Relaxed structures: Zr3W3N4

One point defect at a time was put into Zr3W3N4: N vacancy (site 1 of 2); W vacancy (site 1 of 2); Zr-on-W antisite (site 2 of 2). The perfect cell has 30 atoms. Its lattice was held, and the atoms relaxed.

A neutral N vacancy (site 1 of 2) in Zr3W3N4 (C2), 30-atom cell, relaxed in r2SCAN:
29
Lattice="-3.0609 0 5.2466 6.0824 0 5.2224 -4.5716 7.968 0.0121" pbc="T T T"
N -1.448 1.3 1.309
N -4.49 6.622 1.454
W 0.038 0.498 2.607
Zr -1.55 3.073 2.641
W -3.015 5.817 2.678
N 1.509 1.296 3.818
N -3.129 3.958 3.817
N -1.551 6.658 3.93
N -1.634 1.334 3.992
Zr -0.024 2.248 5.225
Zr -4.588 4.818 5.24
W 1.512 4.928 5.223
W -3.112 7.496 5.166
Zr 0.001 7.523 5.244
W -3.076 2.237 5.256
Zr 2.926 2.17 5.345
Zr -1.57 4.87 5.257
Zr -6.118 7.526 5.252
N 0.02 4.017 6.518
N -4.536 6.609 6.499
N -3.012 3.952 6.701
Zr 0.106 0.473 7.756
W 1.435 3.198 7.809
W -3.087 5.797 7.802
W 3.115 0.414 7.865
W -1.525 3.101 7.896
Zr -0.014 5.748 7.868
N -1.629 6.603 9.047
N -0.115 3.928 9.215

A neutral N vacancy (site 1 of 2) in Zr3W3N4 (C2), 30-atom cell, relaxed in PBEsol:
29
Lattice="-3.0483 0 5.2023 6.0519 0 5.175 -4.5501 7.9228 0.0136" pbc="T T T"
N -1.445 1.298 1.284
N -4.476 6.585 1.442
W 0.015 0.491 2.586
Zr -1.537 3.055 2.615
W -2.998 5.776 2.649
N 1.493 1.284 3.789
N -3.108 3.937 3.788
N -1.551 6.613 3.897
N -1.618 1.32 3.951
W -3.086 7.459 5.129
W -3.058 2.233 5.201
Zr -0.023 2.225 5.178
Zr -4.563 4.793 5.198
Zr -1.561 4.838 5.211
W 1.499 4.905 5.186
Zr -6.095 7.48 5.209
Zr -0.001 7.48 5.192
Zr 2.916 2.162 5.287
N -4.516 6.578 6.444
N 0.022 3.983 6.463
N -2.995 3.931 6.641
Zr 0.085 0.466 7.701
W -3.077 5.769 7.736
W 3.085 0.426 7.796
W -1.51 3.086 7.831
W 1.429 3.174 7.755
Zr -0.018 5.712 7.8
N -1.621 6.569 8.971
N -0.12 3.916 9.144

A neutral W vacancy (site 1 of 2) in Zr3W3N4 (C2), 30-atom cell, relaxed in r2SCAN:
29
Lattice="-3.0609 0 5.2466 6.0824 0 5.2224 -4.5716 7.968 0.0121" pbc="T T T"
N -4.455 6.549 1.395
W -2.98 5.7 2.591
Zr -1.509 3.011 2.651
N 1.496 1.377 3.83
N -3.111 3.934 3.831
N -1.714 1.329 4.026
N -1.63 6.616 3.958
Zr -0.05 2.18 5.183
Zr -4.534 4.884 5.238
W 1.513 4.89 5.22
W -3.046 7.616 5.228
Zr 2.986 2.248 5.264
W -3.128 2.266 5.282
Zr -1.543 4.857 5.263
Zr -6.146 7.506 5.255
Zr 0.013 7.513 5.269
N 4.562 1.331 6.472
N 0.058 3.954 6.514
N -4.514 6.633 6.53
N 1.513 1.3 6.65
N -2.954 3.916 6.73
W 1.485 3.125 7.821
W -3.079 5.804 7.836
Zr 0.047 5.773 7.809
Zr -0.073 0.434 7.86
W 3.023 0.533 7.857
W -1.44 3.121 7.962
N -1.588 6.637 9.025
N -0.063 4.007 9.2

A neutral W vacancy (site 1 of 2) in Zr3W3N4 (C2), 30-atom cell, relaxed in PBEsol:
29
Lattice="-3.0483 0 5.2023 6.0519 0 5.175 -4.5501 7.9228 0.0136" pbc="T T T"
N -4.441 6.52 1.387
Zr -1.5 2.995 2.63
W -2.97 5.674 2.571
N 1.476 1.355 3.792
N -3.097 3.91 3.797
N -1.618 6.575 3.921
N -1.707 1.326 4.005
Zr -0.047 2.173 5.143
Zr 2.973 2.23 5.217
W -3.119 2.259 5.249
Zr -1.543 4.828 5.215
Zr -4.515 4.852 5.195
W 1.506 4.868 5.174
Zr -6.118 7.461 5.212
Zr 0.01 7.463 5.216
W -3.033 7.585 5.173
N 4.544 1.31 6.425
N 0.055 3.934 6.455
N -4.488 6.6 6.464
N 1.507 1.295 6.591
N -2.95 3.905 6.67
Zr 0.038 5.737 7.746
Zr -0.07 0.43 7.792
W 3.025 0.53 7.785
W 1.47 3.108 7.751
W -3.075 5.769 7.77
W -1.439 3.1 7.886
N -1.587 6.596 8.949
N -0.064 3.98 9.125

A neutral Zr-on-W antisite (site 2 of 2) in Zr3W3N4 (C2), 30-atom cell, relaxed in r2SCAN:
30
Lattice="-3.0609 0 5.2466 6.0824 0 5.2224 -4.5716 7.968 0.0121" pbc="T T T"
N -1.458 1.317 1.278
N -4.512 6.617 1.467
W -0.046 0.489 2.59
Zr -1.53 3.076 2.623
W -3.02 5.768 2.66
N 1.461 1.362 3.771
N -3.126 3.956 3.802
N -1.519 6.584 3.936
N -1.603 1.317 3.968
W -3.061 2.247 5.247
Zr 0.008 2.228 5.222
Zr 3.014 2.228 5.247
Zr -1.536 4.818 5.24
W 1.511 4.923 5.235
Zr -3.061 7.531 5.247
Zr 0.034 7.528 5.212
Zr -4.586 4.818 5.253
Zr -6.156 7.528 5.281
N 0.055 3.977 6.525
N -4.603 6.584 6.557
N 1.561 1.362 6.698
N -2.996 3.956 6.691
W 1.472 3.135 7.836
W -3.102 5.768 7.833
Zr -0.02 0.436 7.858
W 3.067 0.489 7.879
W -1.512 3.135 7.88
Zr -0.02 5.748 7.858
N -1.61 6.617 9.026
N -0.094 3.977 9.19

A neutral Zr-on-W antisite (site 2 of 2) in Zr3W3N4 (C2), 30-atom cell, relaxed in PBEsol:
30
Lattice="-3.0483 0 5.2023 6.0519 0 5.175 -4.5501 7.9228 0.0136" pbc="T T T"
N -1.454 1.309 1.262
N -4.492 6.579 1.452
W -0.049 0.486 2.565
Zr -1.524 3.059 2.601
W -3.002 5.733 2.634
N 1.453 1.352 3.737
N -3.111 3.934 3.774
N -1.594 1.309 3.94
N -1.517 6.548 3.904
W -3.048 2.243 5.202
Zr 0.009 2.212 5.177
Zr 2.995 2.212 5.201
Zr -4.564 4.791 5.208
Zr -1.532 4.791 5.196
W 1.502 4.901 5.189
Zr -6.127 7.481 5.238
Zr -3.048 7.494 5.202
Zr 0.031 7.481 5.167
N 0.055 3.956 6.465
N -4.58 6.548 6.501
N 1.55 1.352 6.64
N -2.986 3.934 6.63
Zr -0.022 0.431 7.79
W 3.053 0.486 7.812
W -1.502 3.119 7.81
W 1.458 3.119 7.769
W -3.094 5.733 7.771
Zr -0.022 5.716 7.79
N -1.605 6.579 8.952
N -0.099 3.956 9.114
